Relaxed structures: HgAsP

In HgAsP, every Hg atom was replaced by Zn or Cd. Each began in the structure of HgAsP, and the atoms and the lattice relaxed within its symmetry.

HgAsP (R3m), relaxed in PBEsol (VASP):
{"group": "R3m", "cell": {"a": 3.398, "c": 21.314}, "sites": [["As", "3a", 0, 0, 0.5254], ["Hg", "3a", 0, 0, 0.0013], ["P", "3a", 0, 0, 0.7962]]}

HgAsP (R3m), relaxed in r2SCAN (VASP):
{"group": "R3m", "cell": {"a": 3.431, "c": 22.986}, "sites": [["As", "3a", 0, 0, 0.4767], ["Hg", "3a", 0, 0, 0.0003], ["P", "3a", 0, 0, 0.2001]]}

ZnAsP (R3m), relaxed in r2SCAN (VASP):
{"group": "R3m", "cell": {"a": 3.473, "c": 15.156}, "sites": [["As", "3a", 0, 0, 0.5409], ["P", "3a", 0, 0, 0.7774], ["Zn", "3a", 0, 0, 0.0046]]}

ZnAsP (R3m), held on the lattice of HgAsP, relaxed in PBEsol (VASP):
{"group": "R3m", "cell": {"a": 3.398, "c": 21.319}, "sites": [["As", "3a", 0, 0, 0.5162], ["P", "3a", 0, 0, 0.7859], ["Zn", "3a", 0, 0, 0.0208]]}

ZnAsP (R3m), held on the lattice of HgAsP, relaxed in r2SCAN (VASP):
{"group": "R3m", "cell": {"a": 3.431, "c": 22.982}, "sites": [["As", "3a", 0, 0, 0.5119], ["P", "3a", 0, 0, 0.7877], ["Zn", "3a", 0, 0, 0.0233]]}
